BeAg2SiTeSe3 (P1)

This crystal was modelled from BeAg2SiTe4 (I-4) by replacing 75% of the Te by Se in an ordered pattern.

How was it computed?
HSE06: hybrid DFT (VASP), gave the structure
r2SCAN: meta-GGA DFT (VASP), relaxed for itself
HLE17: meta-GGA DFT (VASP), at the HSE06 geometry

Computing times, on virtual CPUs of a shared Intel Xeon server
Method | k-points | One run
HSE06 (VASP) | 2×2×2 | 5.1 min on 2 CPUs
r2SCAN (VASP) | 6×6×6 | 4.4 min on 4 CPUs
HLE17 (VASP) | 6×6×6 | 6.3 min on 2 CPUs
One run is the wall time to compute the 8-atom cell from scratch, at fixed geometry with those k-points, plus any analysis of its bands, orbitals and charges, which differs between methods. Semilocal runs correct the energies, forces and stresses of HSE06 (VASP) for a coarse k-mesh, and a single run's time leaves them out.

Spin-orbit coupling is left out of the properties listed below, though the crystal holds Te. Optical values are for the mean permittivity over polarisations, from direct transitions, broadened by 0.1 eV or more, and lack excitons, local fields and phonons. They have a k-mesh of their own (10×10×10), which can leave them a few per cent off. For HSE06 they come from its own bands, often on a coarser mesh. The onset of absorption is not the band gap. In tests on known crystals, it was typically 23% too low in PBEsol and 8% too low in r2SCAN, but 9% too high with the hybrid HSE06. HLE17 is the meta-GGA TPSS with its exchange raised by a quarter and its correlation halved, for band gaps. The HSE06 k-mesh is coarse, which can put its gap about 0.1 eV off.

Where are the atoms?
The crystal is triclinic (P1). Its primitive cell in POSCAR format:
BeAg2SiTeSe3
1.0
-2.9681 3.1304 5.3147
2.9571 -2.9458 5.2103
2.9734 2.9511 -5.2162
Be Si Ag Se Te
1 1 2 3 1
Direct
0.5192 0.5183 0.0262
0.7364 0.2549 0.4994
0.9997 0.9888 0.9764
0.2456 0.7278 0.4882
0.4324 0.8767 0.063
0.8104 0.3739 0.9447
0.6226 0.5801 0.45
0.1338 0.1794 0.552

What is known of its stability?
At 0 K, PBEsol in the program VASP finds no imaginary vibration at the zone centre. Its HSE06 energy of mixing from BeAg2SiTe4 and BeAg2SiSe4 in the I-4 structure is +10 meV/atom.

What does the calculation predict?
Property | Method and value
Band gap (eV) | HSE06 gives 2.30, r2SCAN gives 1.70, HLE17 gives 1.99
Formation energy (eV/atom) | HSE06 gives −0.446, r2SCAN gives −0.402
Volume per atom (Å³) | HSE06 gives 23.72, r2SCAN gives 23.69
Onset of strong absorption (10 per μm), in eV | HSE06 gives 3.16, r2SCAN gives 2.55, HLE17 gives 2.68

In HSE06 the gap is direct; the valence edge is mainly Se p, Te p and Ag d. PBEsol in the program VASP disagrees on the band gap, giving 1.11 eV. The hybrid DD-RSH-CAM in the program VASP has no result, as it needs a permittivity, and no sound one was reached.